WGe2SiO8 (Cmm2)

This crystal was built from SnGe2SiO8 (Cmm2; itself made from GeO2 by substitution) by replacing Sn by W.

The DFT code relaxed the cell in PBEsol, with the DFT code's soft PAW datasets, plane waves to 420 eV, Gaussian smearing of 0.1 eV. A copy was also relaxed with the machine-learned potential PET-OMat-S.

Computing times, on virtual CPUs of a shared Intel Xeon (Granite Rapids) server
Method | k-points | One run
PBEsol | 8×8×6 | 2.5 min on 1 CPU
r2SCAN | 8×8×6 | 88 s on 1 CPU
PET-OMat-S | n/a | under 1 s on 1 CPU
One run is the wall time to compute the 12-atom cell from scratch, at fixed geometry with those k-points, plus any analysis of its bands, orbitals and charges, which differs between methods.

The density of states is a broadened average over interpolated bands, and can be 20% or more from the value at the Fermi level itself.

Property | Method and value
Formation energy (eV/atom) | PBEsol gives −1.934
Volume per atom (Å³) | PBEsol gives 9.68, PET-OMat-S gives 9.97
Bulk modulus (GPa) | PBEsol gives 192, PET-OMat-S gives 228
Density of states within 0.4 eV of E_F (states/eV per atom) | PBEsol gives 0.24
Shear modulus (GPa) | PBEsol gives 130, PET-OMat-S gives 125
Highest phonon at Γ (cm⁻¹) | PBEsol gives 819, PET-OMat-S gives 849

It has no band gap in PBEsol.

At 0 K, PBEsol finds no imaginary vibration at the zone centre.

The crystal is orthorhombic (Cmm2). Its primitive cell in extended XYZ format, in Å:
12
Lattice="3.0978 -3.1355 0 3.0978 3.1355 0 0 0 5.9799" pbc="T T T"
O 3.098 1.186 0.1
O 4.909 0 1.466
O 3.098 -1.186 0.1
O 1.286 0 1.466
O 3.098 1.19 2.854
O 4.986 0 4.508
O 3.098 -1.19 2.854
O 1.21 0 4.508
Si 3.098 0 1.458
Ge 0 0 0.053
Ge 3.098 0 4.567
W 0 0 2.975